Monoclinic CdC2N2S2 from first principles

This crystal was derived from CaC2N2S2 (C2/c) by replacing Ca by Cd.

The geometry is from r2SCAN (VASP, 520 eV cutoff) under symmetry constraints. Values from the hybrid HSE06 (VASP) and PBEsol (VASP) follow a separate relaxation.

Computing times, on virtual CPUs of a shared AMD EPYC server
Method | k-points | One run
r2SCAN (VASP) | 5×5×3 | not given
r2SCAN (GPAW) | 5×5×3 | 20 min on 8 CPUs
PBEsol (VASP) | 5×5×3 | not given
mTASK (VASP) | 5×5×3 | not given
r2SCAN+D4 (VASP) | 5×5×3 | not given
HSE06 (VASP) | 3×3×2 | not given
B3LYP (VASP) | 3×3×2 | not given
One run is the wall time to compute the 14-atom cell from scratch, at fixed geometry with those k-points, plus any analysis of its bands, orbitals and charges, which differs between methods. Semilocal runs correct the energies, forces and stresses of HSE06 (VASP) for a coarse k-mesh, and a single run's time leaves them out.

The cell's proportions changed by 59% as it relaxed. A machine-learned potential finds that this structure, once disturbed, distorts and gains at least 16 meV per atom. The formation energy's elemental references include diamond-cubic C and the S8 molecule. The HSE06 k-mesh is coarse, which can put its gap about 0.05 eV off.

data_CdC2N2S2
_symmetry_space_group_name_H-M 'C2/c'
_symmetry_Int_Tables_number 15
_cell_length_a 13.364
_cell_length_b 5.559
_cell_length_c 7.179
_cell_angle_alpha 90
_cell_angle_beta 95.52
_cell_angle_gamma 90
loop_
_atom_site_label
_atom_site_fract_x
_atom_site_fract_y
_atom_site_fract_z
C1 0.1061 0.6159 0.1234
N1 0.066 0.1991 0.5797
S1 0.1625 0.3654 0.1738
Cd1 0 0.1112 0.25

Cd has 4 N at 2.34 to 2.49 and 2 S at 2.69 Å.

Property | r2SCAN | HSE06 | PBEsol
Band gap (eV) | 2.96 | 3.87 | 2.50
Formation energy (eV/atom) | 0.020 | 0.111 | 0.142
Volume per atom (Å³) | 18.96 | 20.87 | 18.60
Harmonic-mean electron mass (m_e) | 1.209 | n/a | 1.191
Harmonic-mean hole mass (m_e) | n/a | 1.68 | 1.33

In r2SCAN the gap is direct; the valence edge is mainly S p and N p; the conduction edge is mainly C p and Cd s.

At 0 K, the machine-learned potential PET-OMAD-S finds no imaginary vibration at the zone centre.